Crystal record: ZrNbNO3 (P21)

The starting structure is that of HfTaNO3 (P2_1), with Hf replaced by Zr and Ta replaced by Nb.

How was it computed?
VASP relaxed the cell in PBEsol, with PBE PAW potentials (N, O, Zr_sv, Nb_sv), a 520 eV cutoff, Gaussian smearing of 0.02 eV. That geometry also served for G0W0@PBEsol (VASP). A copy was also relaxed with the machine-learned potential MACE-MPA-0.

Computing times, on virtual CPUs of a shared Intel Xeon server
Method | k-points | One run
PBEsol (VASP) | 5×5×5 | 3.2 min on 1 CPU
SCAN (VASP) | 5×5×5 | 3.8 min on 2 CPUs
HSE06 (VASP) | 3×3×3 | 4.7 min on 8 CPUs
G0W0@PBEsol (VASP) | 2×2×2 | 12 min on 16 CPUs
MACE-MPA-0 | n/a | under 1 s on 1 CPU
One run is the wall time to compute the 12-atom cell from scratch, at fixed geometry with those k-points, plus any analysis of its bands, orbitals and charges, which differs between methods.

The G0W0@PBEsol k-mesh misses a band edge, which was reached by a step of 0.09 eV along the PBEsol bands.

Where are the atoms?
The crystal is monoclinic (P21). Its primitive cell in POSCAR format:
ZrNbNO3
1.0
5.0446 0 0.0024
0 5.0974 0
-0.8455 0 5.2073
N O Zr Nb
2 6 2 2
Direct
0.4471 0.2672 0.208
0.5529 0.7672 0.792
0.9432 0.3031 0.8997
0.0568 0.8031 0.1003
0.0759 0.6575 0.6069
0.9241 0.1575 0.3931
0.554 0.7554 0.271
0.446 0.2554 0.729
0.7182 0.4611 0.5348
0.2818 0.9611 0.4652
0.7104 0.0567 0.034
0.2896 0.5567 0.966

What is known of its stability?
At 0 K, PBEsol finds no imaginary vibration at the zone centre.

What does the calculation predict?
Property | Method and value
Band gap (eV) | PBEsol gives 2.50, G0W0@PBEsol gives 3.63
Formation energy (eV/atom) | PBEsol gives −2.691, MACE-MPA-0 gives −2.593
Volume per atom (Å³) | PBEsol gives 11.16, MACE-MPA-0 gives 11.82
Mean static permittivity | PBEsol gives 24.1
Bulk modulus (GPa) | PBEsol gives 220, MACE-MPA-0 gives 176

In PBEsol the gap is indirect; the valence edge is mainly N p and O p; the conduction edge is mainly Nb d.